Computed properties of Cs2RhCl5 (P4/mmm)

The starting structure is a calculated one, made by putting other elements into a structure from the Materials Project or the Crystallography Open Database and relaxing it with the learned potential PET-OMat.

Method
VASP relaxed the cell in r2SCAN, with PBE PAW potentials (Cl, Rh_pv, Cs_sv), a 520 eV cutoff, Gaussian smearing of 0.1 eV. A copy was also relaxed with PBEsol (GPAW) and the machine-learned potential SevenNet-0.

Computing times, on virtual CPUs of a shared Intel Xeon server
Method | k-points | One run
r2SCAN (VASP) | 5×5×8 | not given
r2SCAN (GPAW) | 5×5×8 | 4.6 min on 8 CPUs
PBEsol (GPAW) | 5×5×8 | 2.4 min on 8 CPUs
SCAN+rVV10 (VASP) | 5×5×8 | not given
revTPSS (VASP) | 5×5×8 | not given
HSE06 (VASP) | 4×4×6 | not given
SevenNet-0 | n/a | under 1 s on 1 CPU
One run is the wall time to compute the 8-atom cell from scratch, at fixed geometry with those k-points, plus any analysis of its bands, orbitals and charges, which differs between methods. HSE06 (VASP) takes its exact exchange from every second k-point along each axis.

A machine-learned potential finds that this structure, once disturbed, distorts and gains at least 12 meV per atom. r2SCAN tends to overstate a metal's moments. r2SCAN often misses the gap of magnetic compounds like this one. The spins were started parallel, and another order may lie lower.

Properties
Method | Formation energy (eV/atom) | Spin moment per atom (μB) | Volume per atom (Å³) | Bulk modulus (GPa)
r2SCAN | −1.566 | 0.03 | 33.18 | n/a
PBEsol | −1.387 | 0.02 | 31.69 | n/a
SevenNet-0 | −1.448 | n/a | 34.63 | 12

It has no band gap in r2SCAN, and the states at the Fermi level are mainly Rh d. The hybrid M06-SX in the program VASP has no result, as it failed a test of convergence. PBEsol+DMFT in the program w2dynamics has no result, as its Monte Carlo chains stayed in different states.

Stability
At 0 K, SevenNet-0 finds no imaginary vibration in a supercell of 64 atoms.

Structure
{"space_group": "P4/mmm (No. 123)", "abc_angstrom": [7.399, 7.399, 4.849], "angles": [90, 90, 90], "sites": [["Cl", "1b", 0, 0, 0.5], ["Cl", "4j", 0.2251, 0.2251, 0], ["Rh", "1a", 0, 0, 0], ["Cs", "2e", 0, 0.5, 0.5]]}